Relaxed structures: InAl2P3

In InAl2P3, one In atom in 6 was replaced by Cd or Sn. All runs used one cell of 36 atoms, in which the atoms and the lattice relaxed.

InAl2P3 (Cm), relaxed in PBE (VASP):
{"group": "Cm", "cell": {"a": 6.906, "b": 11.955, "c": 6.539, "beta": 90.0}, "sites": [["Al", "4b", 0.1641, 0.1694, 0.9934], ["Al", "4b", 0.3359, 0.3306, 0.4934], ["In", "2a", 0.1727, 0.5, 0.9946], ["In", "2a", 0.3273, 0, 0.4946], ["P", "2a", 0.1861, 0.5, 0.3878], ["P", "2a", 0.3139, 0, 0.8877], ["P", "4b", 0.1566, 0.1769, 0.3595], ["P", "4b", 0.3434, 0.3231, 0.8595]]}

Cd substituting for In in InAl2P3 (Cm), 1 in 6, relaxed in PBE (VASP):
36
Lattice="-5.9773 -3.4494 6.5398 5.9773 -3.4494 6.5398 0 6.8986 6.5396" pbc="T T T"
P 0 2.157 2.537
P -3.869 -2.368 5.618
P 3.869 -2.368 5.618
P -2.117 1.086 5.616
P 2.117 1.086 5.616
P 0 -2.163 5.804
P 0 4.73 5.798
Al -2.036 -1.126 6.508
Al 2.036 -1.126 6.508
In 0 2.253 6.504
P -3.862 -4.531 8.89
P 3.862 -4.531 8.89
P -2.119 -1.078 8.881
P 2.119 -1.078 8.881
P -3.856 2.368 8.9
P 3.856 2.368 8.9
P 0 -4.736 9.074
P 0 2.163 9.075
Al -3.937 -2.307 9.757
Al 3.937 -2.307 9.757
Cd 0 -2.246 9.777
Al -2.023 1.112 9.764
Al 2.023 1.112 9.764
In 0 4.64 9.777
P -2.112 1.077 12.161
P 2.112 1.077 12.161
P 0 -2.164 12.346
In 0 -4.618 13.046
Al -2.007 -1.142 13.045
Al 2.007 -1.142 13.045
Al -3.952 2.316 13.035
Al 3.952 2.316 13.035
In 0 2.254 13.064
In 0 -2.262 16.301
Al -2.011 1.137 16.302
Al 2.011 1.137 16.302

Sn substituting for In in InAl2P3 (Cm), 1 in 6, relaxed in PBE (VASP):
36
Lattice="-6.0096 -3.4636 6.5103 6.0096 -3.4636 6.5103 0 6.9208 6.5069" pbc="T T T"
P 0 2.176 2.514
P -3.879 -2.387 5.601
P 3.879 -2.387 5.601
P -2.12 1.086 5.601
P 2.12 1.086 5.601
P 0 -2.17 5.825
P 0 4.752 5.776
Al -2.049 -1.131 6.463
Al 2.049 -1.131 6.463
In 0 2.27 6.478
P -3.886 2.372 8.839
P 3.886 2.372 8.839
P -3.886 -4.552 8.866
P 3.886 -4.552 8.866
P -2.201 -1.053 8.852
P 2.201 -1.053 8.852
P 0 2.166 9.052
Al -3.999 -2.333 9.726
Sn 0 -2.263 9.655
Al 3.999 -2.333 9.726
Al -2.045 1.153 9.725
Al 2.045 1.153 9.725
In 0 4.653 9.749
P -2.134 1.085 12.112
P 2.134 1.085 12.112
P 0 -2.177 12.278
In 0 -4.674 12.962
Al -2.041 -1.139 12.958
Al 2.041 -1.139 12.958
In 0 2.249 12.97
Al -3.98 2.318 12.981
Al 3.98 2.318 12.981
P 0 2.102 15.546
In 0 -2.268 16.222
Al -2.05 1.116 16.231
Al 2.05 1.116 16.231
